Relaxed structures: InGaSSe

One point defect at a time was put into InGaSSe: S vacancy; Ga-on-In antisite; Ga interstitial. The perfect cell has 32 atoms. Its lattice was held, and the atoms relaxed.

InGaSSe (P-6m2), relaxed in PBE+D3(BJ) (GPAW):
{"group": "P-6m2", "cell": {"a": 3.818, "c": 16.079}, "sites": [["Ga", "2g", 0, 0, 0.0761], ["In", "2h", "1/3", "2/3", 0.4135], ["S", "2g", 0, 0, 0.338], ["Se", "2h", "1/3", "2/3", 0.1484]]}

A neutral S vacancy in InGaSSe (P-6m2), 32-atom cell, relaxed in PBE+D3(BJ) (GPAW):
{"group": "P3m1", "cell": {"a": 7.636, "c": 16.079}, "sites": [["Ga", "1b", "1/3", "2/3", 0.0772], ["Ga", "1b", "1/3", "2/3", 0.9249], ["Ga", "3d", 0.3333, 0.1667, 0.0792], ["Ga", "3d", 0.3339, 0.167, 0.9264], ["In", "1a", 0, 0, 0.4106], ["In", "1a", 0, 0, 0.5831], ["In", "3d", 0.0053, 0.5027, 0.5837], ["In", "3d", 0.0339, 0.517, 0.4076], ["S", "1b", "1/3", "2/3", 0.6642], ["S", "3d", 0.3337, 0.1669, 0.6584], ["S", "3d", 0.3369, 0.1684, 0.3384], ["Se", "1a", 0, 0, 0.1512], ["Se", "1a", 0, 0, 0.8542], ["Se", "3d", 0.0023, 0.5011, 0.1515], ["Se", "3d", 0.5005, 0.0009, 0.8535]]}

A neutral Ga-on-In antisite in InGaSSe (P-6m2), 32-atom cell, relaxed in PBE+D3(BJ) (GPAW):
{"group": "P3m1", "cell": {"a": 7.636, "c": 16.079}, "sites": [["Ga", "1a", 0, 0, 0.5889], ["Ga", "1b", "1/3", "2/3", 0.0758], ["Ga", "1b", "1/3", "2/3", 0.9232], ["Ga", "3d", 0.3331, 0.1666, 0.076], ["Ga", "3d", 0.3332, 0.1666, 0.9236], ["In", "1a", 0, 0, 0.4241], ["In", "3d", 0.0017, 0.5009, 0.4131], ["In", "3d", 0.004, 0.502, 0.5857], ["S", "1b", "1/3", "2/3", 0.3365], ["S", "1b", "1/3", "2/3", 0.664], ["S", "3d", 0.3186, 0.1593, 0.6566], ["S", "3d", 0.3267, 0.1634, 0.3416], ["Se", "1a", 0, 0, 0.1484], ["Se", "1a", 0, 0, 0.8512], ["Se", "3d", 0.5, 0.0001, 0.1483], ["Se", "3d", 0.5003, 0.0006, 0.851]]}

A neutral Ga interstitial in InGaSSe (P-6m2), 32-atom cell, relaxed in PBE+D3(BJ) (GPAW):
{"group": "P3m1", "cell": {"a": 7.636, "c": 16.079}, "sites": [["Ga", "1a", 0, 0, 0.2467], ["Ga", "1c", "2/3", "1/3", 0.0649], ["Ga", "1c", "2/3", "1/3", 0.9134], ["Ga", "3d", 0.1679, 0.3358, 0.918], ["Ga", "3d", 0.17, 0.3399, 0.0699], ["In", "1b", "1/3", "2/3", 0.4232], ["In", "1b", "1/3", "2/3", 0.5953], ["In", "3d", 0.3343, 0.1671, 0.5927], ["In", "3d", 0.3415, 0.1708, 0.4207], ["S", "1c", "2/3", "1/3", 0.3385], ["S", "1c", "2/3", "1/3", 0.6683], ["S", "3d", 0.1657, 0.3314, 0.6685], ["S", "3d", 0.1664, 0.3327, 0.344], ["Se", "1b", "1/3", "2/3", 0.1472], ["Se", "1b", "1/3", "2/3", 0.8449], ["Se", "3d", 0.3302, 0.1651, 0.8458], ["Se", "3d", 0.337, 0.1685, 0.1407]]}
